Relaxed structures: Zr3S2Se4

In Zr3S2Se4, every Zr atom was replaced by Ge or Sn. Each began in the structure of Zr3S2Se4, and the atoms and the lattice relaxed within its symmetry.

Zr3S2Se4 (P-3m1), relaxed in r2SCAN+rVV10 (our DFT code):
{"group": "P-3m1", "cell": {"a": 3.752, "c": 18.227}, "sites": [["S", "2d", "1/3", "2/3", 0.0771], ["Se", "2d", "1/3", "2/3", 0.4165], ["Se", "2d", "1/3", "2/3", 0.7572], ["Zr", "1a", 0, 0, 0], ["Zr", "2c", 0, 0, 0.3296]]}

Zr3S2Se4 (P-3m1), relaxed in LDA (CP2K):
{"group": "P-3m1", "cell": {"a": 3.661, "c": 17.682}, "sites": [["S", "2d", "1/3", "2/3", 0.0801], ["Se", "2d", "1/3", "2/3", 0.4195], ["Se", "2d", "1/3", "2/3", 0.7613], ["Zr", "1a", 0, 0, 0], ["Zr", "2c", 0, 0, 0.329]]}

Ge3S2Se4 (P-3m1), relaxed in rVV10 (our DFT code):
{"group": "P-3m1", "cell": {"a": 3.617, "c": 17.994}, "sites": [["Ge", "1a", 0, 0, 0], ["Ge", "2c", 0, 0, 0.3283], ["S", "2d", "1/3", "2/3", 0.0771], ["Se", "2d", "1/3", "2/3", 0.4155], ["Se", "2d", "1/3", "2/3", 0.7582]]}

Ge3S2Se4 (P-3m1), relaxed in LDA (CP2K):
{"group": "P-3m1", "cell": {"a": 3.495, "c": 17.535}, "sites": [["Ge", "1a", 0, 0, 0], ["Ge", "2c", 0, 0, 0.3275], ["S", "2d", "1/3", "2/3", 0.0773], ["Se", "2d", "1/3", "2/3", 0.4143], ["Se", "2d", "1/3", "2/3", 0.7587]]}

Sn3S2Se4 (P-3m1), relaxed in r2SCAN+rVV10 (our DFT code):
{"group": "P-3m1", "cell": {"a": 3.771, "c": 18.515}, "sites": [["S", "2d", "1/3", "2/3", 0.077], ["Se", "2d", "1/3", "2/3", 0.4148], ["Se", "2d", "1/3", "2/3", 0.7572], ["Sn", "1a", 0, 0, 0], ["Sn", "2c", 0, 0, 0.3287]]}

Sn3S2Se4 (P-3m1), relaxed in rVV10 (our DFT code):
{"group": "P-3m1", "cell": {"a": 3.864, "c": 18.145}, "sites": [["S", "2d", "1/3", "2/3", 0.0799], ["Se", "2d", "1/3", "2/3", 0.4178], ["Se", "2d", "1/3", "2/3", 0.7617], ["Sn", "1a", 0, 0, 0], ["Sn", "2c", 0, 0, 0.328]]}

Sn3S2Se4 (P-3m1), held on the lattice of Zr3S2Se4, relaxed in r2SCAN+rVV10 (our DFT code):
{"group": "P-3m1", "cell": {"a": 3.752, "c": 18.23}, "sites": [["S", "2d", "1/3", "2/3", 0.0784], ["Se", "2d", "1/3", "2/3", 0.4162], ["Se", "2d", "1/3", "2/3", 0.7588], ["Sn", "1a", 0, 0, 0], ["Sn", "2c", 0, 0, 0.3286]]}

Sn3S2Se4 (P-3m1), held on the lattice of Zr3S2Se4, relaxed in rVV10 (our DFT code):
{"group": "P-3m1", "cell": {"a": 3.784, "c": 18.181}, "sites": [["S", "2d", "1/3", "2/3", 0.081], ["Se", "2d", "1/3", "2/3", 0.4189], ["Se", "2d", "1/3", "2/3", 0.7624], ["Sn", "1a", 0, 0, 0], ["Sn", "2c", 0, 0, 0.3282]]}

Sn3S2Se4 (P-3m1), held on the lattice of Zr3S2Se4, relaxed in LDA (CP2K):
{"group": "P-3m1", "cell": {"a": 3.661, "c": 17.685}, "sites": [["S", "2d", "1/3", "2/3", 0.0819], ["Se", "2d", "1/3", "2/3", 0.4182], ["Se", "2d", "1/3", "2/3", 0.7634], ["Sn", "1a", 0, 0, 0], ["Sn", "2c", 0, 0, 0.3273]]}
